Computed properties of Ti2NCl (P-6m2)

This crystal was built from Ti2NBr (P-6m2; itself made from TiS by substitution) by replacing Br by Cl.

Method
Quantum ESPRESSO relaxed the cell in PBE, with GBRV 1.5 ultrasoft PBE pseudopotentials, cutoffs of 40 Ry for the orbitals and 320 Ry for the density, and Gaussian smearing of 0.1 eV. A copy was also relaxed with the machine-learned potential PET-OMAD-S.

Computing times, on virtual CPUs of a shared server
Method | k-points | One run
PBE (Quantum ESPRESSO) | 13×13×5 | 52 s on 1 CPU
PET-OMAD-S | n/a | under 1 s on 1 CPU
One run is the wall time to compute the 4-atom cell from scratch, at fixed geometry with those k-points, plus any analysis of its bands, orbitals and charges, which differs between methods.

The density of states is a broadened average over interpolated bands, and can be 20% or more from the value at the Fermi level itself. The Fermi velocity is from interpolated bands, which at times puts it 10 to 20% too low.

Structure
data_Ti2NCl
_symmetry_space_group_name_H-M 'P-6m2'
_symmetry_Int_Tables_number 187
_cell_length_a 2.994
_cell_length_b 2.994
_cell_length_c 6.438
_cell_angle_alpha 90
_cell_angle_beta 90
_cell_angle_gamma 120
loop_
_atom_site_label
_atom_site_fract_x
_atom_site_fract_y
_atom_site_fract_z
N1 0 0 0
Ti1 0.6667 0.3333 0.203
Cl1 0.3333 0.6667 0.5

Properties
Property | Method and value
Formation energy (eV/atom) | PBE gives −1.045, PET-OMAD-S gives −1.282
Volume per atom (Å³) | PBE gives 12.49, PET-OMAD-S gives 11.92
Bulk modulus (GPa) | PET-OMAD-S gives 141
Density of states at E_F (states/eV per atom) | PBE gives 0.51
Mean Fermi velocity (10⁵ m/s) | PBE gives 2.6

It has no band gap in PBE, and the states at the Fermi level are mainly Ti d.

Stability
At 0 K, PET-OMAD-S finds no imaginary vibration in a supercell of 16 atoms.